Ba3PBi (P63/mmc)

This crystal was built from Ba3NBi (P63/mmc) by replacing N by P.

Method
VASP relaxed the cell in PBE, with PBE PAW potentials (P, Ba_sv, Bi_d), a 520 eV cutoff, Gaussian smearing of 0.02 eV. That geometry also served for r2SCAN (VASP). A copy was also relaxed with the machine-learned potential PET-OMat-S+D3(BJ).

Computing times, on virtual CPUs of a shared server
Method | k-points | One run
PBE (VASP) | 4×4×4 | 2.5 min on 6 CPUs
r2SCAN (VASP) | 4×4×4 | 5.7 min on 8 CPUs
PET-OMat-S+D3(BJ) | n/a | under 1 s on 1 CPU
One run is the wall time to compute the 10-atom cell from scratch, at fixed geometry with those k-points, plus any analysis of its bands, orbitals and charges, which differs between methods.

A machine-learned potential finds that this structure, once disturbed, distorts and gains at least 34 meV per atom. Spin-orbit coupling is left out of the properties listed below, though the crystal holds Bi. The formation energy's elemental references include orthorhombic P.

Structure
{"space_group": "P63/mmc (No. 194)", "abc_angstrom": [8.171, 8.171, 7.385], "angles": [90, 90, 120], "sites": [["P", "2a", 0, 0, 0], ["Ba", "6h", 0.1706, 0.3412, 0.25], ["Bi", "2d", 0.6667, 0.3333, 0.25]]}

Properties
Property | Method and value
Band gap (eV) | PBE gives 0.00, r2SCAN gives 0.34
Formation energy (eV/atom) | PBE gives −0.859, PET-OMat-S+D3(BJ) gives −0.851
Volume per atom (Å³) | PBE gives 42.70, PET-OMat-S+D3(BJ) gives 39.36

It has no band gap in PBE.

Stability
At 0 K, PET-OMat-S+D3(BJ) finds it unstable, with imaginary vibration at the zone centre (down to 30i cm⁻¹).